Relaxed structures: PtAu3

In PtAu3, a fraction x of the Pt atoms was replaced by Ni. Every composition used one cell of 12 atoms with 3 of these sites, and the atoms and the lattice relaxed.

PtAu3 (C2/m), relaxed in PBEsol (our DFT code):
{"group": "C2/m", "cell": {"a": 4.925, "b": 2.844, "c": 9.529, "beta": 99.79}, "sites": [["Au", "2d", 0, 0.5, 0.5], ["Au", "4i", 0.2488, 0.5, 0.2459], ["Pt", "2a", 0, 0, 0]]}

NiPt2Au9 (C2/m), relaxed in HSE06 (our DFT code):
{"group": "C2/m", "cell": {"a": 4.967, "b": 8.559, "c": 9.503, "beta": 99.89}, "sites": [["Au", "2d", 0, 0.5, 0.5], ["Au", "4h", 0, 0.1663, 0.5], ["Au", "4i", 0.2486, 0, 0.7603], ["Au", "8j", 0.246, 0.1648, 0.2411], ["Ni", "2a", 0, 0, 0], ["Pt", "4g", 0, 0.3321, 0]]}

NiPt2Au9 (C2/m), relaxed in LDA (SIESTA):
{"group": "C2/m", "cell": {"a": 4.893, "b": 8.481, "c": 9.334, "beta": 100.02}, "sites": [["Au", "2d", 0, 0.5, 0.5], ["Au", "4h", 0, 0.1665, 0.5], ["Au", "4i", 0.2484, 0, 0.7602], ["Au", "8j", 0.2453, 0.1646, 0.2405], ["Ni", "2a", 0, 0, 0], ["Pt", "4g", 0, 0.3331, 0]]}

Ni2PtAu9 (C2/m), spin-polarized, relaxed in r2SCAN (our DFT code) (doubtful):
{"group": "C2/m", "cell": {"a": 4.969, "b": 8.639, "c": 9.335, "beta": 100.6}, "sites": [["Au", "2c", 0, 0, 0.5], ["Au", "4h", 0, 0.3331, 0.5], ["Au", "4i", 0.2417, 0, 0.2355], ["Au", "8j", 0.249, 0.1703, 0.7662], ["Ni", "4g", 0, 0.1663, 0], ["Pt", "2b", 0, 0.5, 0]]}

Ni2PtAu9 (C2/m), spin-polarized, relaxed in HSE06 (our DFT code) (doubtful):
{"group": "C2/m", "cell": {"a": 4.982, "b": 8.614, "c": 9.427, "beta": 99.97}, "sites": [["Au", "2c", 0, 0, 0.5], ["Au", "4h", 0, 0.3325, 0.5], ["Au", "4i", 0.2447, 0, 0.2388], ["Au", "8j", 0.2497, 0.3316, 0.2363], ["Ni", "4g", 0, 0.1681, 0], ["Pt", "2b", 0, 0.5, 0]]}

NiAu3 (C2/m), relaxed in PBEsol (our DFT code):
{"group": "C2/m", "cell": {"a": 4.901, "b": 2.83, "c": 9.089, "beta": 100.4}, "sites": [["Au", "2d", 0, 0.5, 0.5], ["Au", "4i", 0.2429, 0.5, 0.229], ["Ni", "2a", 0, 0, 0]]}

NiAu3 (C2/m), relaxed in HSE06 (our DFT code):
{"group": "C2/m", "cell": {"a": 4.951, "b": 2.86, "c": 9.156, "beta": 100.41}, "sites": [["Au", "2d", 0, 0.5, 0.5], ["Au", "4i", 0.2425, 0.5, 0.2282], ["Ni", "2a", 0, 0, 0]]}
